Relaxed structures: TaPt2S3Se3

In TaPt2S3Se3, a fraction x of the Se atoms was replaced by Te. Every composition used one cell of 9 atoms with 3 of these sites, and the atoms and the lattice relaxed.

TaPt2S3Se3 (Cm), relaxed in HSE06+D3(BJ):
{"group": "Cm", "cell": {"a": 12.372, "b": 3.511, "c": 8.123, "beta": 103.25}, "sites": [["Pt", "2a", 0.0031, 0, 0.0039], ["Pt", "2a", 0.1792, 0.5, 0.3556], ["S", "2a", 0.1374, 0.5, 0.0536], ["S", "2a", 0.1833, 0.5, 0.6535], ["S", "2a", 0.3214, 0, 0.3418], ["Se", "2a", 0.0302, 0, 0.3174], ["Se", "2a", 0.3603, 0, 0.9602], ["Se", "2a", 0.4726, 0.5, 0.6904], ["Ta", "2a", 0.3125, 0, 0.6236]]}

TaPt2S3TeSe2 (Cm), relaxed in rVV10:
{"group": "Cm", "cell": {"a": 13.247, "b": 3.645, "c": 8.606, "beta": 105.25}, "sites": [["Pt", "2a", 0.1815, 0.5, 0.36], ["Pt", "2a", 0.4992, 0.5, 0.0031], ["S", "2a", 0.1291, 0.5, 0.0612], ["S", "2a", 0.1973, 0.5, 0.6499], ["S", "2a", 0.3208, 0, 0.3442], ["Se", "2a", 0.3608, 0, 0.9495], ["Se", "2a", 0.4723, 0.5, 0.6923], ["Ta", "2a", 0.3173, 0, 0.6175], ["Te", "2a", 0.0216, 0, 0.3224]]}

TaPt2S3TeSe2 (Cm), relaxed in HSE06+D3(BJ):
{"group": "Cm", "cell": {"a": 12.622, "b": 3.528, "c": 8.263, "beta": 104.07}, "sites": [["Pt", "2a", 0.1819, 0.5, 0.3595], ["Pt", "2a", 0.4989, 0.5, 0.0035], ["S", "2a", 0.131, 0.5, 0.0607], ["S", "2a", 0.1917, 0.5, 0.6504], ["S", "2a", 0.3255, 0, 0.3393], ["Se", "2a", 0.3583, 0, 0.9514], ["Se", "2a", 0.4754, 0.5, 0.6917], ["Ta", "2a", 0.3178, 0, 0.6184], ["Te", "2a", 0.0197, 0, 0.3252]]}

TaPt2S3Te2Se (Cm), relaxed in rVV10:
{"group": "Cm", "cell": {"a": 13.045, "b": 3.704, "c": 8.752, "beta": 104.34}, "sites": [["Pt", "2a", 0.1865, 0.5, 0.3558], ["Pt", "2a", 0.4985, 0.5, 0.0076], ["S", "2a", 0.133, 0.5, 0.0622], ["S", "2a", 0.1939, 0.5, 0.6374], ["S", "2a", 0.3313, 0, 0.3476], ["Se", "2a", 0.4699, 0.5, 0.7011], ["Ta", "2a", 0.315, 0, 0.6098], ["Te", "2a", 0.0269, 0, 0.3227], ["Te", "2a", 0.3448, 0, 0.9559]]}

TaPt2S3Te2Se (Cm), relaxed in HSE06+D3(BJ):
{"group": "Cm", "cell": {"a": 12.339, "b": 3.602, "c": 8.339, "beta": 102.8}, "sites": [["Pt", "2a", 0.1881, 0.5, 0.3551], ["Pt", "2a", 0.4972, 0.5, 0.0092], ["S", "2a", 0.1342, 0.5, 0.0611], ["S", "2a", 0.1878, 0.5, 0.6386], ["S", "2a", 0.3423, 0, 0.3415], ["Se", "2a", 0.4713, 0.5, 0.7007], ["Ta", "2a", 0.3136, 0, 0.6081], ["Te", "2a", 0.0248, 0, 0.329], ["Te", "2a", 0.3407, 0, 0.9568]]}

TaPt2S3Te3 (Cm), relaxed in rVV10:
{"group": "Cm", "cell": {"a": 13.217, "b": 3.763, "c": 8.928, "beta": 105.03}, "sites": [["Pt", "2a", 0.0005, 0, 0.0115], ["Pt", "2a", 0.182, 0.5, 0.3585], ["S", "2a", 0.1315, 0.5, 0.0716], ["S", "2a", 0.1971, 0.5, 0.6372], ["S", "2a", 0.3249, 0, 0.3466], ["Ta", "2a", 0.3088, 0, 0.6023], ["Te", "2a", 0.0241, 0, 0.3239], ["Te", "2a", 0.3503, 0, 0.9492], ["Te", "2a", 0.4809, 0.5, 0.6994]]}

TaPt2S3Te3 (Cm), relaxed in HSE06+D3(BJ):
{"group": "Cm", "cell": {"a": 12.499, "b": 3.657, "c": 8.529, "beta": 103.75}, "sites": [["Pt", "2a", 0.1822, 0.5, 0.3585], ["Pt", "2a", 0.4989, 0.5, 0.0141], ["S", "2a", 0.1321, 0.5, 0.0716], ["S", "2a", 0.1922, 0.5, 0.6378], ["S", "2a", 0.3362, 0, 0.3398], ["Ta", "2a", 0.3088, 0, 0.5995], ["Te", "2a", 0.0208, 0, 0.3301], ["Te", "2a", 0.3459, 0, 0.9483], ["Te", "2a", 0.4829, 0.5, 0.7002]]}
